Relaxed structures: TaV5C6

One point defect at a time was put into TaV5C6: C vacancy (site 2 of 2); V vacancy (site 3 of 3). The perfect cell has 36 atoms. Its lattice was held, and the atoms relaxed.

TaV5C6 (C2/m), relaxed in PBEsol:
{"group": "C2/m", "cell": {"a": 5.124, "b": 8.876, "c": 5.12, "beta": 109.49}, "sites": [["C", "4i", 0.2428, 0.5, 0.2537], ["C", "8j", 0.2439, 0.3296, 0.7435], ["Ta", "2a", 0, 0, 0], ["V", "2d", 0, 0.5, 0.5], ["V", "4g", 0, 0.3335, 0], ["V", "4h", 0, 0.168, 0.5]]}

A neutral C vacancy (site 2 of 2) in TaV5C6 (C2/m), 36-atom cell, relaxed in r2SCAN:
35
Lattice="-0.8615 -4.4679 -4.8567 -0.8615 4.4679 -4.8567 6.8755 0 -4.8564" pbc="T T T"
V 4.396 -1.496 -12.147
V 4.268 1.493 -12.114
C 5.156 -2.939 -10.954
C 5.21 -0.004 -10.947
C 5.139 2.937 -10.938
Ta 3.44 0.004 -9.736
V 0.809 -1.496 -9.621
V 5.932 -1.475 -9.567
V 0.933 1.39 -9.647
V 3.403 2.96 -9.646
C 1.716 -2.958 -8.481
C -0.837 -1.508 -8.456
C 4.31 -1.517 -8.464
C 1.676 -0.018 -8.467
C 4.317 1.54 -8.473
C 1.738 2.951 -8.477
C 4.255 4.45 -8.487
V 2.681 -1.494 -7.373
V 2.562 -4.45 -7.276
V 5.119 0.047 -7.286
V -0.066 0.124 -7.341
V 2.54 1.507 -7.26
V 0.064 2.965 -7.31
C 0.895 -4.439 -6.087
C 3.398 -2.942 -6.098
C 3.471 -0.002 -6.098
C 0.845 1.523 -6.098
C 3.417 2.947 -6.115
V -0.836 1.457 -4.935
V 4.298 1.482 -4.905
Ta 1.757 0.028 -4.847
C 0.02 -2.936 -3.623
C -0.036 -0.005 -3.625
V 0.764 1.387 -2.517
Ta -0.004 0.011 -0.028

A neutral C vacancy (site 2 of 2) in TaV5C6 (C2/m), 36-atom cell, relaxed in PBEsol:
35
Lattice="-0.8548 -4.4381 -4.8263 -0.8548 4.4381 -4.8263 6.8317 0 -4.8277" pbc="T T T"
V 4.343 -1.48 -12.072
V 4.252 1.474 -12.046
C 5.121 -2.915 -10.887
C 5.182 -0.004 -10.878
C 5.106 2.919 -10.876
Ta 3.42 0.009 -9.67
V 0.82 -1.483 -9.588
V 0.923 1.392 -9.579
V 5.894 -1.468 -9.526
C 1.709 -2.935 -8.427
C -0.83 -1.503 -8.402
C 4.286 -1.512 -8.411
C 1.665 -0.018 -8.41
C 4.293 1.536 -8.42
C 1.732 2.927 -8.42
C 4.226 4.417 -8.431
V 2.659 -1.482 -7.323
V -0.057 0.112 -7.293
V 0.044 2.953 -7.261
V 2.545 -4.417 -7.231
V 5.106 0.031 -7.233
V 2.534 1.475 -7.221
C 0.895 -4.415 -6.051
C 3.376 -2.919 -6.064
C 3.452 -0.002 -6.063
C 0.838 1.519 -6.063
C 3.394 2.925 -6.083
V -0.832 1.454 -4.879
V 4.27 1.464 -4.856
V 4.23 -1.485 -4.806
Ta 1.736 0.024 -4.816
C 0.022 -2.913 -3.598
C -0.04 -0.003 -3.599
V 0.776 1.387 -2.493
Ta 0.003 0.013 -0.02

A neutral V vacancy (site 3 of 3) in TaV5C6 (C2/m), 36-atom cell, relaxed in r2SCAN:
35
Lattice="-0.8615 -4.4679 -4.8567 -0.8615 4.4679 -4.8567 6.8755 0 -4.8564" pbc="T T T"
C 5.192 -0.004 -10.957
C 0.066 -0.031 -10.925
V 3.435 -2.961 -9.713
Ta 3.435 -0.001 -9.713
V 0.848 -1.525 -9.592
C 1.768 -2.944 -8.452
C 4.314 -1.528 -8.484
C 1.679 -0.004 -8.47
C 4.308 1.525 -8.472
C 1.737 2.953 -8.457
V 2.544 -4.437 -7.257
V 5.194 -2.964 -7.311
V -0.003 -0.101 -7.285
V 5.188 0.031 -7.313
V 2.538 1.503 -7.259
V 5.222 2.946 -7.331
V 2.51 -1.522 -7.239
C 3.424 -2.942 -6.097
C 0.846 -1.512 -6.089
C 5.994 -1.515 -6.113
C 3.464 0.009 -6.069
C 0.842 1.519 -6.081
C 5.963 1.523 -6.118
C 3.418 2.939 -6.085
V -0.854 -1.525 -4.978
V 1.654 -2.979 -4.917
V 4.297 -1.463 -4.857
Ta 1.713 0.046 -4.771
V -0.798 1.489 -4.796
C 0.014 -2.948 -3.632
C -0.072 -0.031 -3.645
C 5.129 0.009 -3.644
C 0.01 2.956 -3.624
V 0.859 -1.46 -2.428
Ta 0.004 0.046 -0.086

A neutral V vacancy (site 3 of 3) in TaV5C6 (C2/m), 36-atom cell, relaxed in PBEsol:
35
Lattice="-0.8548 -4.4381 -4.8263 -0.8548 4.4381 -4.8263 6.8317 0 -4.8277" pbc="T T T"
C 0.065 -0.022 -10.869
C 5.164 -0.002 -10.887
V 3.415 -2.947 -9.654
Ta 3.415 -0.002 -9.654
V 0.848 -1.515 -9.548
C 1.746 -2.922 -8.392
C -0.836 -1.514 -8.415
C 4.29 -1.522 -8.428
C 1.665 -0.002 -8.42
C 4.282 1.518 -8.417
C 1.728 2.928 -8.407
V 5.147 -2.956 -7.258
V 5.148 0.023 -7.259
V 5.177 2.939 -7.279
V 2.536 -4.415 -7.222
V 2.507 -1.499 -7.202
V -0.001 -0.078 -7.24
V 2.538 1.482 -7.222
C 3.402 -2.92 -6.064
C 0.833 -1.514 -6.064
C 5.956 -1.51 -6.073
C 5.939 1.516 -6.088
C 3.395 2.916 -6.053
C 3.446 0.009 -6.037
C 0.835 1.514 -6.047
V 1.66 -2.955 -4.883
V -0.85 -1.515 -4.931
V 4.27 -1.451 -4.827
Ta 1.699 0.04 -4.755
V -0.808 1.484 -4.77
C 0.018 -2.924 -3.606
C -0.068 -0.022 -3.61
C 5.093 0.009 -3.618
V 0.854 -1.452 -2.413
Ta 0.008 0.04 -0.072
